Au6CdBi (Pmm2)

This crystal was built from Au6InBi (Pmm2) by replacing In by Ga, then replacing Ga by Cd.

We optimised the atoms and lattice with plane-wave PBEsol in our DFT code, keeping the symmetry. For comparison we relaxed it with the machine-learned potential PET-MAD-S 1.6.

Computing times, on virtual CPUs of a shared AMD EPYC server
Method | k-points | One run
PBEsol (our DFT code) | 9×6×7 | 1.7 min on 1 CPU
MS0 (VASP) | 9×6×7 | not given
PET-MAD-S 1.6 | n/a | under 1 s on 1 CPU
One run is the wall time to compute the 8-atom cell from scratch, at fixed geometry with those k-points, plus any analysis of its bands, orbitals and charges, which differs between methods.

The density of states is a broadened average over interpolated bands, and can be 20% or more from the value at the Fermi level itself.

{"space_group": "Pmm2 (No. 25)", "abc_angstrom": [4.735, 6.093, 5.185], "angles": [90, 90, 90], "sites": [["Cd", "1b", 0, 0.5, 0.056], ["Au", "1a", 0, 0, 0.0063], ["Au", "1d", 0.5, 0.5, 0.3817], ["Au", "2g", 0, 0.2643, 0.5509], ["Au", "2h", 0.5, 0.2639, 0.88], ["Bi", "1c", 0.5, 0, 0.3725]]}

Property | PBEsol | PET-MAD-S 1.6
Formation energy (eV/atom) | −0.049 | −0.020
Volume per atom (Å³) | 18.69 | 19.45
Bulk modulus (GPa) | 126 | 111
Density of states at E_F (states/eV per atom) | 0.24 | n/a
Shear modulus (GPa) | 19 | 13
Debye temperature from elasticity (K) | 137 | 115
Highest phonon at Γ (cm⁻¹) | 145 | 125

It has no band gap in PBEsol. Local-orbital PBEsol in the program SIESTA has no result, as it relaxes the parent to another structure. r2SCAN in our DFT code has no result, as it relaxes the parent to another structure.

At 0 K, PBEsol finds no imaginary vibration at the zone centre, though PET-MAD-S 1.6 finds a vibration that is very soft or unstable.